Relaxed structures: AgCd

One point defect at a time was put into AgCd: Cd-on-Ag antisite; Ag-on-Cd antisite. The perfect cell has 32 atoms. Its lattice was held, and the atoms relaxed.

A neutral Cd-on-Ag antisite in AgCd (Pm-3m), 32-atom cell, relaxed in PBEsol (VASP):
{"group": "Fm-3m", "cell": {"a": 13.252}, "sites": [["Ag", "4b", 0, 0, 0.5], ["Ag", "8c", 0.25, 0.25, 0.25], ["Ag", "24d", 0, 0.25, 0.25], ["Ag", "24e", 0, 0, 0.2492], ["Cd", "4a", 0, 0, 0], ["Cd", "32f", 0.1246, 0.1246, 0.3754], ["Cd", "32f", 0.127, 0.127, 0.127]]}

A neutral Ag-on-Cd antisite in AgCd (Pm-3m), 32-atom cell, relaxed in PBEsol (VASP):
{"group": "Fm-3m", "cell": {"a": 13.252}, "sites": [["Ag", "4a", 0, 0, 0], ["Ag", "32f", 0.1242, 0.1242, 0.1242], ["Ag", "32f", 0.1248, 0.1248, 0.3752], ["Cd", "4b", 0, 0, 0.5], ["Cd", "8c", 0.25, 0.25, 0.25], ["Cd", "24d", 0, 0.25, 0.25], ["Cd", "24e", 0, 0, 0.2488]]}
